V4P (Pm-3m)

This crystal was modelled from V4N (Pm-3m; itself made from Fe4N by substitution) by replacing N by P.

Structure relaxed by PBE in the program GPAW. Relaxed separately: the machine-learned potential PET-MAD-S 1.6 and PBEsol (Quantum ESPRESSO).

Computing times, on virtual CPUs of a shared server
Method | k-points | One run
PBE (GPAW) | 10×10×10 | 84 s on 6 CPUs
PBEsol (Quantum ESPRESSO) | 10×10×10 | not given
r2SCAN (VASP) | 10×10×10 | not given
PET-MAD-S 1.6 | n/a | under 1 s on 1 CPU
One run is the wall time to compute the 5-atom cell from scratch, at fixed geometry with those k-points, plus any analysis of its bands, orbitals and charges, which differs between methods.

A machine-learned potential finds that this structure, once disturbed, distorts and gains at least 661 meV per atom. The density of states is a broadened average over interpolated bands, and can be 20% or more from the value at the Fermi level itself. The properties listed below are for a state without spin. A further run found that under PBE a magnetic state lies lower, so the missing moment comes from the set-up and isn't that functional's prediction. The formation energy's elemental references include orthorhombic P.

Cubic, Pm-3m (No. 221), with a = 4.296 Å
P 1b (1/2, 1/2, 1/2)
V 3c (0, 1/2, 1/2), 1a (0, 0, 0)

Method | Formation energy (eV/atom) | Volume per atom (Å³) | Density of states at E_F (states/eV per atom)
PBE | 0.370 | 15.86 | 1.61
PET-MAD-S 1.6 | 0.309 | 15.70 | n/a
PBEsol | 0.387 | 15.20 | 1.53

It has no band gap in PBE, and the states at the Fermi level are mainly V d.

At 0 K, PET-MAD-S 1.6 finds it unstable against strain. In PBE it is unstable against its elements, as long as it has no moment.